Relaxed structures: Ga2AsP

In Ga2AsP, every As atom was replaced by N or Sb. Each began in the structure of Ga2AsP, and the atoms and the lattice relaxed within its symmetry.

Ga2AsP (Pmc21), relaxed in HSE06 (our DFT code):
{"group": "Pmc2_1", "cell": {"a": 3.93, "b": 6.803, "c": 6.469}, "sites": [["As", "2a", 0, 0.3316, 0.6261], ["Ga", "2a", 0, 0.3262, 0.0063], ["Ga", "2b", 0.5, 0.1598, 0.4938], ["P", "2b", 0.5, 0.1647, 0.1258]]}

Ga2AsP (Pmc21), relaxed in GAM (VASP):
{"group": "Pmc2_1", "cell": {"a": 3.993, "b": 6.919, "c": 6.582}, "sites": [["As", "2a", 0, 0.3311, 0.6263], ["Ga", "2a", 0, 0.3239, 0.0085], ["Ga", "2b", 0.5, 0.1578, 0.4914], ["P", "2b", 0.5, 0.1635, 0.1258]]}

Ga2PN (Pmc21), relaxed in HSE06 (our DFT code):
{"group": "Pmc2_1", "cell": {"a": 3.513, "b": 6.1, "c": 5.756}, "sites": [["Ga", "2a", 0, 0.364, 0.9684], ["Ga", "2b", 0.5, 0.2048, 0.5318], ["N", "2a", 0, 0.3484, 0.6253], ["P", "2b", 0.5, 0.1706, 0.1266]]}

Ga2PN (Pmc21), relaxed in GAM (VASP):
{"group": "Pmc2_1", "cell": {"a": 3.578, "b": 6.205, "c": 5.849}, "sites": [["Ga", "2a", 0, 0.3606, 0.9722], ["Ga", "2b", 0.5, 0.1986, 0.5278], ["N", "2a", 0, 0.347, 0.6257], ["P", "2b", 0.5, 0.1717, 0.1263]]}

Ga2SbP (Pmc21), relaxed in GAM (VASP):
{"group": "Pmc2_1", "cell": {"a": 4.157, "b": 7.223, "c": 6.858}, "sites": [["Ga", "2a", 0, 0.3085, 0.0192], ["Ga", "2b", 0.5, 0.1452, 0.4805], ["P", "2b", 0.5, 0.1571, 0.1265], ["Sb", "2a", 0, 0.3297, 0.6257]]}

Ga2SbP (Pmc21), held on the lattice of Ga2AsP, relaxed in HSE06 (our DFT code):
{"group": "Pmc2_1", "cell": {"a": 3.93, "b": 6.803, "c": 6.47}, "sites": [["Ga", "2a", 0, 0.3102, 0.0201], ["Ga", "2b", 0.5, 0.1475, 0.4793], ["P", "2b", 0.5, 0.1591, 0.1248], ["Sb", "2a", 0, 0.331, 0.6279]]}

Ga2SbP (Pmc21), held on the lattice of Ga2AsP, relaxed in PBEsol (our DFT code):
{"group": "Pmc2_1", "cell": {"a": 3.911, "b": 6.768, "c": 6.441}, "sites": [["Ga", "2a", 0, 0.3091, 0.0206], ["Ga", "2b", 0.5, 0.148, 0.4786], ["P", "2b", 0.5, 0.1583, 0.1246], ["Sb", "2a", 0, 0.3317, 0.6282]]}

Ga2SbP (Pmc21), held on the lattice of Ga2AsP, relaxed in r2SCAN (our DFT code):
{"group": "Pmc2_1", "cell": {"a": 3.918, "b": 6.783, "c": 6.458}, "sites": [["Ga", "2a", 0, 0.3097, 0.0199], ["Ga", "2b", 0.5, 0.1476, 0.479], ["P", "2b", 0.5, 0.1587, 0.125], ["Sb", "2a", 0, 0.3312, 0.6281]]}

Ga2SbP (Pmc21), held on the lattice of Ga2AsP, relaxed in GAM (VASP):
{"group": "Pmc2_1", "cell": {"a": 3.994, "b": 6.919, "c": 6.583}, "sites": [["Ga", "2a", 0, 0.3068, 0.0209], ["Ga", "2b", 0.5, 0.1475, 0.4781], ["P", "2b", 0.5, 0.1566, 0.1252], ["Sb", "2a", 0, 0.3321, 0.6278]]}
